Relaxed structures: Ga4N2PSb

In Ga4N2PSb, a fraction x of the Ga atoms was replaced by Al. Every composition used one cell of 16 atoms with 8 of these sites, and the atoms and the lattice relaxed.

Ga4N2PSb (Amm2), relaxed in r2SCAN (VASP):
{"group": "Amm2", "cell": {"a": 3.515, "b": 7.447, "c": 10.521}, "sites": [["Ga", "2b", 0.5, 0, 0.4796], ["Ga", "2b", 0.5, 0, 0.955], ["Ga", "4d", 0, 0.2323, 0.7779], ["N", "4e", 0.5, 0.245, 0.8754], ["P", "2a", 0, 0, 0.626], ["Sb", "2a", 0, 0, 0.133]]}

AlGa3N2PSb (Imm2), relaxed in PBEsol (VASP):
{"group": "Imm2", "cell": {"a": 6.924, "b": 7.355, "c": 10.542}, "sites": [["Al", "2b", 0, 0.5, 0.2206], ["Al", "2b", 0, 0.5, 0.6946], ["Ga", "2a", 0, 0, 0.2026], ["Ga", "2a", 0, 0, 0.7314], ["Ga", "8e", 0.2495, 0.268, 0.5294], ["N", "4d", 0, 0.2554, 0.1286], ["N", "4d", 0, 0.2576, 0.6288], ["P", "4c", 0.245, 0.5, 0.3766], ["Sb", "4c", 0.2454, 0.5, 0.8825]]}

Al2Ga2N2PSb (Amm2), relaxed in r2SCAN (VASP):
{"group": "Amm2", "cell": {"a": 3.532, "b": 7.213, "c": 10.436}, "sites": [["Al", "2b", 0.5, 0, 0.473], ["Al", "2b", 0.5, 0, 0.9489], ["Ga", "4d", 0, 0.2312, 0.7805], ["N", "4e", 0.5, 0.2488, 0.8818], ["P", "2a", 0, 0, 0.6227], ["Sb", "2a", 0, 0, 0.1309]]}

Al2Ga2N2PSb (Amm2), relaxed in PBEsol (VASP):
{"group": "Amm2", "cell": {"a": 3.487, "b": 7.233, "c": 10.472}, "sites": [["Al", "2b", 0.5, 0, 0.4729], ["Al", "2b", 0.5, 0, 0.9456], ["Ga", "4d", 0, 0.2321, 0.7809], ["N", "4e", 0.5, 0.2495, 0.3819], ["P", "2a", 0, 0, 0.6251], ["Sb", "2a", 0, 0, 0.1308]]}

Al3GaN2PSb (Amm2), relaxed in r2SCAN (VASP):
{"group": "Amm2", "cell": {"a": 3.414, "b": 7.379, "c": 10.399}, "sites": [["Al", "2b", 0.5, 0, 0.4753], ["Al", "4d", 0, 0.2331, 0.7853], ["Ga", "2b", 0.5, 0, 0.9469], ["N", "4e", 0.5, 0.2377, 0.373], ["P", "2a", 0, 0, 0.63], ["Sb", "2a", 0, 0, 0.1311]]}

Al3GaN2PSb (Amm2), relaxed in PBEsol (VASP):
{"group": "Amm2", "cell": {"a": 3.405, "b": 7.386, "c": 10.397}, "sites": [["Al", "2b", 0.5, 0, 0.4738], ["Al", "4d", 0, 0.2325, 0.7854], ["Ga", "2b", 0.5, 0, 0.9465], ["N", "4e", 0.5, 0.239, 0.3736], ["P", "2a", 0, 0, 0.6298], ["Sb", "2a", 0, 0, 0.1318]]}

Al4N2PSb (Amm2), relaxed in r2SCAN (VASP):
{"group": "Amm2", "cell": {"a": 3.421, "b": 7.221, "c": 10.446}, "sites": [["Al", "2b", 0.5, 0, 0.4716], ["Al", "2b", 0.5, 0, 0.9464], ["Al", "4d", 0, 0.2272, 0.7864], ["N", "4e", 0.5, 0.2488, 0.8758], ["P", "2a", 0, 0, 0.6233], ["Sb", "2a", 0, 0, 0.1343]]}

Al4N2PSb (Amm2), relaxed in PBEsol (VASP):
{"group": "Amm2", "cell": {"a": 3.42, "b": 7.037, "c": 10.664}, "sites": [["Al", "2b", 0.5, 0, 0.4691], ["Al", "2b", 0.5, 0, 0.9477], ["Al", "4d", 0, 0.2229, 0.7894], ["N", "4e", 0.5, 0.2484, 0.3755], ["P", "2a", 0, 0, 0.6198], ["Sb", "2a", 0, 0, 0.1336]]}
